In5BiSe9 (Cm)

This crystal was built from Bi2Te3 (R-3m) by replacing 83.3% of the Bi by In in an ordered pattern, then replacing Te by Se.

The geometry is from r2SCAN+D3(BJ) (VASP, 450 eV cutoff) under symmetry constraints. Single-point runs followed with the hybrid HSE06+D3(BJ) (VASP). Values from rev-vdW-DF2 (VASP) follow a separate relaxation.

Computing times, on virtual CPUs of a shared Intel Xeon server
Method | k-points | One run
r2SCAN+D3(BJ) (VASP) | 5×5×3 | not given
r2SCAN+D3(BJ) (GPAW) | 5×5×3 | 6.9 min on 8 CPUs
rev-vdW-DF2 (VASP) | 5×5×3 | not given
MS-PBEl (VASP) | 5×5×3 | not given
HSE06+D3(BJ) (VASP) | 3×3×2 | not given
One run is the wall time to compute the 15-atom cell from scratch, at fixed geometry with those k-points, plus any analysis of its bands, orbitals and charges, which differs between methods.

Spin-orbit coupling is left out of the properties listed below, though the crystal holds Bi.

{"space_group": "Cm (No. 8)", "abc_angstrom": [7.012, 11.873, 9.753], "angles": [90, 103.47, 90], "sites": [["Se", "2a", 0.9845, 0, 0.9949], ["Se", "4b", 0.0418, 0.3197, 0.0006], ["Se", "4b", 0.2778, 0.1684, 0.3443], ["Se", "2a", 0.7897, 0, 0.345], ["Se", "2a", 0.2242, 0, 0.6808], ["Se", "4b", 0.2043, 0.335, 0.6551], ["In", "4b", 0.0728, 0.1703, 0.7927], ["In", "2a", 0.605, 0, 0.8133], ["Bi", "2a", 0.401, 0, 0.1936], ["In", "4b", 0.4011, 0.3334, 0.1936]]}

Method | Band gap (eV) | Formation energy (eV/atom) | Volume per atom (Å³) | Harmonic-mean electron mass (m_e)
r2SCAN+D3(BJ) | 1.04 | −0.634 | 26.32 | 0.396
HSE06+D3(BJ) | 1.36 | n/a | n/a | n/a
rev-vdW-DF2 | 0.58 | −0.471 | 26.43 | 0.332

In r2SCAN+D3(BJ) the gap is indirect; the valence edge is mainly Se p; the conduction edge is mainly In s and Se p.